Relaxed structures: YO2

In YO2, every O atom was replaced by S or Se. Each began in the structure of YO2, and the atoms and the lattice relaxed within its symmetry.

YO2 (P42/mnm), relaxed in PBEsol (VASP):
{"group": "P4_2/mnm", "cell": {"a": 5.088, "c": 3.545}, "sites": [["O", "4f", 0.1917, 0.8083, 0.5], ["Y", "2a", 0, 0, 0]]}

YO2 (P42/mnm), relaxed in BLYP (Quantum ESPRESSO):
{"group": "P4_2/mnm", "cell": {"a": 5.258, "c": 3.578}, "sites": [["O", "4f", 0.1942, 0.8058, 0.5], ["Y", "2a", 0, 0, 0]]}

YS2 (P42/mnm), unstable to distortion according to a learned potential, relaxed in PBEsol (VASP):
{"group": "P4_2/mnm", "cell": {"a": 6.3, "c": 4.011}, "sites": [["S", "4f", 0.2011, 0.7989, 0.5], ["Y", "2a", 0, 0, 0]]}

YS2 (P42/mnm), unstable to distortion according to a learned potential, relaxed in BLYP (Quantum ESPRESSO):
{"group": "P4_2/mnm", "cell": {"a": 6.481, "c": 4.132}, "sites": [["S", "4f", 0.2005, 0.7995, 0.5], ["Y", "2a", 0, 0, 0]]}

YSe2 (P42/mnm), unstable to distortion according to a learned potential, relaxed in r2SCAN (VASP):
{"group": "P4_2/mnm", "cell": {"a": 6.669, "c": 4.199}, "sites": [["Se", "4f", 0.2023, 0.7977, 0.5], ["Y", "2a", 0, 0, 0]]}

YSe2 (P42/mnm), unstable to distortion according to a learned potential, relaxed in PBEsol (VASP):
{"group": "P4_2/mnm", "cell": {"a": 6.611, "c": 4.128}, "sites": [["Se", "4f", 0.2032, 0.7968, 0.5], ["Y", "2a", 0, 0, 0]]}

YSe2 (P42/mnm), unstable to distortion according to a learned potential, relaxed in BLYP (Quantum ESPRESSO):
{"group": "P4_2/mnm", "cell": {"a": 6.799, "c": 4.282}, "sites": [["Se", "4f", 0.2016, 0.7984, 0.5], ["Y", "2a", 0, 0, 0]]}
